Relaxed structures: TiCrSb2

In TiCrSb2, every Ti atom was replaced by Zr or Hf. Each began in the structure of TiCrSb2, and the atoms and the lattice relaxed within its symmetry.

TiCrSb2 (P-3m1), spin-polarized, relaxed in PW91 (SIESTA) (doubtful):
{"group": "P-3m1", "cell": {"a": 4.093, "c": 5.962}, "sites": [["Cr", "1b", 0, 0, 0.5], ["Sb", "2d", "1/3", "2/3", 0.2641], ["Ti", "1a", 0, 0, 0]]}

ZrCrSb2 (P-3m1), spin-polarized, not the ground state, relaxed in PW91 (SIESTA):
{"group": "P-3m1", "cell": {"a": 4.041, "c": 6.6}, "sites": [["Cr", "1b", 0, 0, 0.5], ["Sb", "2d", "1/3", "2/3", 0.2752], ["Zr", "1a", 0, 0, 0]]}

HfCrSb2 (P-3m1), spin-polarized, not the ground state, relaxed in PW91 (SIESTA):
{"group": "P-3m1", "cell": {"a": 4.056, "c": 6.483}, "sites": [["Cr", "1b", 0, 0, 0.5], ["Hf", "1a", 0, 0, 0], ["Sb", "2d", "1/3", "2/3", 0.2716]]}

HfCrSb2 (P-3m1), held on the lattice of TiCrSb2, spin-polarized, relaxed in PBEsol (VASP):
{"group": "P-3m1", "cell": {"a": 4.045, "c": 5.717}, "sites": [["Cr", "1b", 0, 0, 0.5], ["Hf", "1a", 0, 0, 0], ["Sb", "2d", "1/3", "2/3", 0.284]]}

HfCrSb2 (P-3m1), held on the lattice of TiCrSb2, spin-polarized, relaxed in PW91 (SIESTA) (doubtful):
{"group": "P-3m1", "cell": {"a": 4.09, "c": 5.975}, "sites": [["Cr", "1b", 0, 0, 0.5], ["Hf", "1a", 0, 0, 0], ["Sb", "2d", "1/3", "2/3", 0.2775]]}
